Relaxed structures: Mg2Zn4S5Se

One point defect at a time was put into Mg2Zn4S5Se: Mg vacancy (site 1 of 2); S vacancy (site 3 of 5); Cu interstitial. The perfect cell has 36 atoms. Its lattice was held, and the atoms relaxed.

Mg2Zn4S5Se (Cm), relaxed in r2SCAN:
{"group": "Cm", "cell": {"a": 14.473, "b": 3.906, "c": 9.31, "beta": 105.42}, "sites": [["Mg", "2a", 0.1096, 0.5, 0.7192], ["Mg", "2a", 0.2799, 0, 0.0588], ["S", "2a", 0.0956, 0, 0.561], ["S", "2a", 0.1482, 0, 0.1798], ["S", "2a", 0.2657, 0.5, 0.9008], ["S", "2a", 0.4357, 0, 0.2409], ["S", "2a", 0.4843, 0, 0.8542], ["Se", "2a", 0.3203, 0.5, 0.5133], ["Zn", "2a", 0.055, 0.5, 0.1134], ["Zn", "2a", 0.2166, 0, 0.438], ["Zn", "2a", 0.3908, 0.5, 0.7861], ["Zn", "2a", 0.4484, 0.5, 0.3845]]}

Mg2Zn4S5Se (Cm), relaxed in PBEsol:
{"group": "Cm", "cell": {"a": 14.41, "b": 3.885, "c": 9.267, "beta": 105.43}, "sites": [["Mg", "2a", 0.1092, 0.5, 0.7191], ["Mg", "2a", 0.2801, 0, 0.0593], ["S", "2a", 0.0956, 0, 0.5597], ["S", "2a", 0.1477, 0, 0.1801], ["S", "2a", 0.2659, 0.5, 0.9001], ["S", "2a", 0.4362, 0, 0.2418], ["S", "2a", 0.4838, 0, 0.8549], ["Se", "2a", 0.3206, 0.5, 0.5133], ["Zn", "2a", 0.055, 0.5, 0.1136], ["Zn", "2a", 0.2167, 0, 0.4377], ["Zn", "2a", 0.3909, 0.5, 0.786], ["Zn", "2a", 0.4483, 0.5, 0.3844]]}

Mg2Zn4S5Se (Cm), relaxed in r2SCAN+D3(BJ)-ATM:
{"group": "Cm", "cell": {"a": 14.418, "b": 3.89, "c": 9.273, "beta": 105.43}, "sites": [["Mg", "2a", 0.1096, 0.5, 0.7194], ["Mg", "2a", 0.2799, 0, 0.0589], ["S", "2a", 0.0956, 0, 0.561], ["S", "2a", 0.1482, 0, 0.1798], ["S", "2a", 0.2657, 0.5, 0.9008], ["S", "2a", 0.4357, 0, 0.2409], ["S", "2a", 0.4843, 0, 0.8541], ["Se", "2a", 0.3203, 0.5, 0.5134], ["Zn", "2a", 0.0551, 0.5, 0.1133], ["Zn", "2a", 0.2165, 0, 0.4381], ["Zn", "2a", 0.3908, 0.5, 0.786], ["Zn", "2a", 0.4483, 0.5, 0.3844]]}

A neutral Mg vacancy (site 1 of 2) in Mg2Zn4S5Se (Cm), 36-atom cell, spin-polarized, relaxed in r2SCAN:
35
Lattice="-7.2364 -5.8585 -0.0097 7.2364 -5.8585 0.0097 -2.4866 0 8.9714" pbc="T T T"
Mg -3.331 -5.783 0.513
Mg 3.906 -3.981 0.523
Zn 0.534 -9.705 1.034
Zn 0.534 -5.918 1.034
Zn 0.475 -1.953 1.021
S 1.743 -7.811 1.572
S -5.552 -5.85 1.602
S 1.684 -3.914 1.612
S -1.542 -1.953 2.135
S -1.537 -9.768 2.169
S -1.537 -5.854 2.169
Zn -1.71 -7.811 3.441
Zn 5.536 -5.893 3.423
Zn -1.7 -3.871 3.414
Zn 2.02 -7.811 3.842
Zn -5.205 -5.845 3.91
Zn 2.032 -3.919 3.92
Se -3.888 -7.811 4.609
Se 3.362 -5.871 4.612
Se -3.875 -3.893 4.602
S -0.012 -7.811 5.012
S -7.249 -5.844 5.027
S -0.013 -3.92 5.037
Mg -0.178 -9.73 6.493
Mg -0.178 -5.893 6.493
Mg -0.165 -1.953 6.457
Zn -3.538 -7.811 7.078
Zn 3.668 -5.879 7.101
Zn -3.568 -3.885 7.091
S -2.36 -9.772 7.666
S -2.36 -5.851 7.666
S -2.319 -1.953 7.65
S -5.627 -7.811 8.113
S 1.621 -5.938 8.102
S -5.615 -3.826 8.093

A neutral Mg vacancy (site 1 of 2) in Mg2Zn4S5Se (Cm), 36-atom cell, spin-polarized, relaxed in PBEsol:
35
Lattice="-7.2048 -5.8274 -0.0088 7.2048 -5.8274 0.0088 -2.4768 0 8.93" pbc="T T T"
Mg -3.313 -5.734 0.5
Mg 3.892 -3.978 0.509
Zn 0.528 -9.647 1.034
Zn 0.528 -5.892 1.034
Zn 0.46 -1.942 1.022
S 1.757 -7.77 1.548
S -5.537 -5.819 1.592
S 1.668 -3.894 1.601
S -1.564 -1.942 2.1
S -1.525 -9.718 2.165
S -1.525 -5.822 2.165
Zn -1.706 -7.77 3.425
Zn 5.513 -5.871 3.401
Zn -1.692 -3.841 3.392
Zn 2.004 -7.77 3.811
Zn -5.182 -5.812 3.884
Zn 2.022 -3.9 3.892
Se -3.869 -7.77 4.588
Se 3.349 -5.844 4.592
Se -3.856 -3.869 4.583
S -0.008 -7.77 4.978
S -7.214 -5.809 4.99
S -0.009 -3.904 4.999
Mg -0.163 -1.942 6.422
Mg -0.165 -9.678 6.476
Mg -0.165 -5.861 6.476
Zn -3.519 -7.77 7.048
Zn 3.64 -5.849 7.076
Zn -3.565 -3.864 7.067
S -2.358 -9.723 7.637
S -2.358 -5.817 7.637
S -2.313 -1.942 7.618
S -5.595 -7.77 8.075
S 1.619 -5.968 8.097
S -5.586 -3.744 8.088

A neutral Mg vacancy (site 1 of 2) in Mg2Zn4S5Se (Cm), 36-atom cell, spin-polarized, relaxed in r2SCAN+D3(BJ)-ATM:
35
Lattice="-7.2091 -5.8347 -0.0089 7.2091 -5.8347 0.0089 -2.478 0 8.9359" pbc="T T T"
Mg -3.318 -5.753 0.51
Mg 3.891 -3.971 0.519
Zn 0.536 -9.66 1.03
Zn 0.536 -5.899 1.03
Zn 0.468 -1.945 1.018
S 1.76 -7.78 1.553
S -5.532 -5.827 1.595
S 1.677 -3.897 1.604
S -1.555 -1.945 2.109
S -1.528 -9.728 2.158
S -1.528 -5.831 2.158
Zn -1.707 -7.78 3.427
Zn 5.512 -5.872 3.405
Zn -1.697 -3.852 3.396
Zn 2.011 -7.78 3.82
Zn -5.187 -5.82 3.894
Zn 2.022 -3.904 3.903
Se -3.874 -7.78 4.592
Se 3.348 -5.848 4.596
Se -3.861 -3.876 4.587
S -0.011 -7.78 4.991
S -7.224 -5.818 5.007
S -0.015 -3.906 5.016
Mg -0.162 -1.945 6.43
Mg -0.175 -9.688 6.472
Mg -0.175 -5.871 6.472
Zn -3.525 -7.78 7.051
Zn 3.65 -5.858 7.076
Zn -3.559 -3.866 7.067
S -2.353 -9.734 7.635
S -2.353 -5.826 7.635
S -2.307 -1.945 7.618
S -5.606 -7.78 8.085
S 1.614 -5.939 8.086
S -5.595 -3.786 8.077

A neutral S vacancy (site 3 of 5) in Mg2Zn4S5Se (Cm), 36-atom cell, relaxed in r2SCAN:
35
Lattice="-7.2364 -5.8585 -0.0097 7.2364 -5.8585 0.0097 -2.4866 0 8.9714" pbc="T T T"
Mg -3.297 -5.866 0.548
Mg 3.849 -7.811 0.555
Mg 3.939 -3.898 0.558
Zn 0.513 -9.786 1.004
Zn 0.513 -5.836 1.004
Zn 0.519 -1.953 1.011
S -5.519 -5.871 1.604
S 1.718 -3.893 1.614
S 1.636 -7.811 1.66
S -1.548 -1.953 2.138
S -1.497 -9.745 2.227
S -1.497 -5.878 2.227
Zn -1.765 -3.881 3.448
Zn 5.472 -5.883 3.458
Zn -1.233 -7.811 3.695
Zn -5.132 -5.89 3.928
Zn 2.104 -3.874 3.938
Zn 1.531 -7.811 4.069
Se -3.712 -7.811 4.579
Se 3.229 -5.945 4.598
Se -4.007 -3.819 4.588
S -7.25 -5.871 4.996
S -0.014 -3.893 5.006
Mg -0.168 -9.722 6.343
Mg -0.168 -5.9 6.343
Mg -0.2 -1.953 6.472
Zn -3.532 -7.811 7.024
Zn 3.694 -5.859 7.022
Zn -3.543 -3.905 7.012
S -2.311 -9.763 7.616
S -2.311 -5.86 7.616
S -2.36 -1.953 7.654
S -5.606 -7.811 8.078
S 1.579 -5.871 8.062
S -5.657 -3.893 8.052

A neutral S vacancy (site 3 of 5) in Mg2Zn4S5Se (Cm), 36-atom cell, relaxed in PBEsol:
35
Lattice="-7.2048 -5.8274 -0.0088 7.2048 -5.8274 0.0088 -2.4768 0 8.93" pbc="T T T"
Mg -3.283 -5.831 0.548
Mg 3.827 -7.77 0.553
Mg 3.922 -3.882 0.557
Zn 0.509 -9.735 0.998
Zn 0.509 -5.805 0.998
Zn 0.516 -1.942 1.008
S -5.503 -5.839 1.601
S 1.702 -3.873 1.61
S 1.616 -7.77 1.669
S -1.538 -1.942 2.134
S -1.484 -9.691 2.231
S -1.484 -5.849 2.231
Zn 5.449 -5.855 3.446
Zn -1.756 -3.857 3.437
Zn -1.251 -7.77 3.671
Zn -5.113 -5.859 3.911
Zn 2.091 -3.853 3.919
Zn 1.54 -7.77 4.057
Se -3.692 -7.77 4.56
Se 3.215 -5.915 4.58
Se -3.989 -3.797 4.572
S -7.216 -5.835 4.968
S -0.011 -3.877 4.976
Mg -0.165 -9.62 6.27
Mg -0.165 -5.92 6.27
Mg -0.204 -1.942 6.447
Zn -3.509 -7.77 7
Zn 3.679 -5.823 6.997
Zn -3.526 -3.889 6.988
S -2.299 -9.71 7.584
S -2.299 -5.83 7.584
S -2.36 -1.942 7.627
S -5.574 -7.77 8.039
S 1.57 -5.841 8.011
S -5.635 -3.872 8.002

A neutral S vacancy (site 3 of 5) in Mg2Zn4S5Se (Cm), 36-atom cell, relaxed in r2SCAN+D3(BJ)-ATM:
35
Lattice="-7.2091 -5.8347 -0.0089 7.2091 -5.8347 0.0089 -2.478 0 8.9359" pbc="T T T"
Mg -3.285 -5.841 0.546
Mg 3.831 -7.78 0.554
Mg 3.924 -3.884 0.555
Zn 0.512 -9.746 0.998
Zn 0.512 -5.813 0.998
Zn 0.517 -1.945 1.007
S -5.498 -5.847 1.598
S 1.711 -3.878 1.607
S 1.63 -7.78 1.662
S -1.543 -1.945 2.128
S -1.491 -9.703 2.221
S -1.491 -5.856 2.221
Zn 5.447 -5.861 3.445
Zn -1.762 -3.864 3.436
Zn -1.233 -7.78 3.684
Zn -5.115 -5.868 3.914
Zn 2.094 -3.856 3.923
Zn 1.519 -7.78 4.064
Se -3.695 -7.78 4.562
Se 3.213 -5.923 4.581
Se -3.996 -3.801 4.572
S -7.224 -5.845 4.978
S -0.015 -3.879 4.987
Mg -0.163 -9.663 6.301
Mg -0.163 -5.897 6.301
Mg -0.2 -1.945 6.448
Zn -3.517 -7.78 7
Zn 3.681 -5.832 6.996
Zn -3.528 -3.892 6.987
S -2.296 -9.722 7.583
S -2.296 -5.837 7.583
S -2.351 -1.945 7.624
S -5.585 -7.78 8.047
S 1.57 -5.848 8.027
S -5.639 -3.877 8.018

A neutral Cu interstitial in Mg2Zn4S5Se (Cm), 36-atom cell, relaxed in r2SCAN:
37
Lattice="-7.2364 -5.8585 -0.0097 7.2364 -5.8585 0.0097 -2.4866 0 8.9714" pbc="T T T"
Mg -3.325 -5.875 0.533
Mg 3.911 -3.889 0.543
Mg 3.87 -7.811 0.641
Zn 0.539 -9.755 1.008
Zn 0.539 -5.868 1.008
Zn 0.562 -1.953 1.014
S -5.525 -5.852 1.599
S 1.711 -3.912 1.609
S 1.685 -7.811 1.689
S -1.504 -9.752 2.133
S -1.504 -5.87 2.133
S -1.485 -1.953 2.145
Zn -1.734 -7.811 3.416
Zn 5.583 -5.845 3.418
Zn -1.653 -3.919 3.408
Zn -5.169 -5.867 3.903
Zn 2.068 -3.897 3.912
Zn 2.1 -7.811 4.034
Se -3.817 -3.949 4.548
Se -3.878 -7.811 4.603
Se 3.419 -5.815 4.557
S -7.22 -5.854 5.005
S 0.017 -3.91 5.015
S -0.05 -7.811 5.069
Mg -0.151 -1.953 6.424
Mg -0.292 -9.809 6.455
Mg -0.292 -5.813 6.455
Cu 1.848 -7.811 6.661
Zn -3.526 -7.811 7.047
Zn 3.701 -5.936 7.008
Zn -3.536 -3.828 6.999
S -2.404 -9.797 7.667
S -2.404 -5.825 7.667
S -2.262 -1.953 7.674
S -5.617 -7.811 8.073
S 1.552 -5.886 8.102
S -5.685 -3.878 8.092

A neutral Cu interstitial in Mg2Zn4S5Se (Cm), 36-atom cell, relaxed in PBEsol:
37
Lattice="-7.2048 -5.8274 -0.0088 7.2048 -5.8274 0.0088 -2.4768 0 8.93" pbc="T T T"
Mg -3.311 -5.843 0.527
Mg 3.894 -3.87 0.535
Mg 3.859 -7.77 0.626
Zn 0.536 -9.704 1.012
Zn 0.536 -5.836 1.012
Zn 0.555 -1.942 1.016
S -5.505 -5.82 1.597
S 1.7 -3.892 1.606
S 1.675 -7.77 1.674
S -1.501 -9.709 2.129
S -1.501 -5.831 2.129
S -1.48 -1.942 2.144
Zn -1.735 -7.77 3.384
Zn 5.541 -5.819 3.41
Zn -1.664 -3.894 3.401
Zn -5.145 -5.832 3.891
Zn 2.06 -3.88 3.9
Zn 2.084 -7.77 3.987
Se -3.856 -7.77 4.58
Se 3.391 -5.801 4.568
Se -3.814 -3.911 4.559
S -0.035 -7.77 5.015
S -7.192 -5.824 4.97
S 0.013 -3.888 4.979
Mg -0.286 -9.751 6.417
Mg -0.286 -5.789 6.417
Mg -0.17 -1.942 6.394
Cu 1.77 -7.77 6.63
Zn -3.505 -7.77 7.011
Zn 3.719 -5.871 6.995
Zn -3.486 -3.842 6.987
S -2.382 -9.728 7.646
S -2.382 -5.811 7.646
S -2.286 -1.942 7.641
S -5.592 -7.77 8.024
S 1.585 -5.86 8.033
S -5.62 -3.852 8.024

A neutral Cu interstitial in Mg2Zn4S5Se (Cm), 36-atom cell, relaxed in r2SCAN+D3(BJ)-ATM:
37
Lattice="-7.2091 -5.8347 -0.0089 7.2091 -5.8347 0.0089 -2.478 0 8.9359" pbc="T T T"
Mg -3.313 -5.853 0.533
Mg 3.897 -3.872 0.542
Mg 3.855 -7.78 0.638
Zn 0.539 -9.715 1.001
Zn 0.539 -5.844 1.001
Zn 0.562 -1.945 1.01
S -5.504 -5.828 1.593
S 1.705 -3.897 1.602
S 1.678 -7.78 1.682
S -1.496 -9.712 2.124
S -1.496 -5.847 2.124
S -1.479 -1.945 2.134
Zn -1.728 -7.78 3.402
Zn 5.562 -5.822 3.401
Zn -1.647 -3.902 3.393
Zn -5.15 -5.843 3.888
Zn 2.059 -3.882 3.897
Zn 2.089 -7.78 4.017
Se 3.407 -5.792 4.537
Se -3.802 -3.932 4.528
Se -3.862 -7.78 4.586
S -0.053 -7.78 5.05
S -7.193 -5.83 4.986
S 0.016 -3.894 4.995
Mg -0.293 -9.771 6.431
Mg -0.293 -5.788 6.431
Mg -0.15 -1.945 6.4
Cu 1.838 -7.78 6.636
Zn -3.511 -7.78 7.02
Zn 3.684 -5.916 6.979
Zn -3.525 -3.809 6.97
S -2.397 -9.759 7.636
S -2.397 -5.8 7.636
S -2.251 -1.945 7.643
S -5.595 -7.78 8.041
S 1.543 -5.859 8.073
S -5.666 -3.866 8.064
